Au3Na5O4 (I4/mmm)

This crystal was modelled from In3Cu5O4 (C2/m; itself made from Cu2O by substitution) by replacing Cu by Na, then replacing In by Au.

Method
The geometry is from PBE (VASP, 520 eV cutoff) under symmetry constraints. Single-point runs followed with r2SCAN (VASP). Values from the machine-learned potential MACE-MPA-0 follow a separate relaxation.

Computing times, on virtual CPUs of a shared server
Method | k-points | One run
PBE (VASP) | 6×6×6 | 3.6 min on 2 CPUs
r2SCAN (VASP) | 6×6×6 | 3.6 min on 12 CPUs
MACE-MPA-0 | n/a | under 1 s on 1 CPU
One run is the wall time to compute the 12-atom cell from scratch, at fixed geometry with those k-points, plus any analysis of its bands, orbitals and charges, which differs between methods.

A machine-learned potential finds that this structure, once disturbed, distorts and gains at least 9 meV per atom.

Structure
data_Au3Na5O4
_symmetry_space_group_name_H-M 'I4/mmm'
_symmetry_Int_Tables_number 139
_cell_length_a 6.911
_cell_length_b 6.911
_cell_length_c 8.231
_cell_angle_alpha 90
_cell_angle_beta 90
_cell_angle_gamma 90
loop_
_atom_site_label
_atom_site_fract_x
_atom_site_fract_y
_atom_site_fract_z
O1 0 0.5 0.25
O2 0 0 0.2451
Na1 0.25 0.25 0.25
Na2 0 0 0.5
Au1 0 0.5 0
Au2 0 0 0

Stability
At 0 K, MACE-MPA-0 finds a vibration that is very soft or unstable.

Properties
Band gap (eV): PBE gives 0.20, r2SCAN gives 0.47
Formation energy (eV/atom): PBE gives −0.870, MACE-MPA-0 gives −0.971
Volume per atom (Å³): PBE gives 16.38, MACE-MPA-0 gives 16.58
Bulk modulus (GPa): MACE-MPA-0 gives 53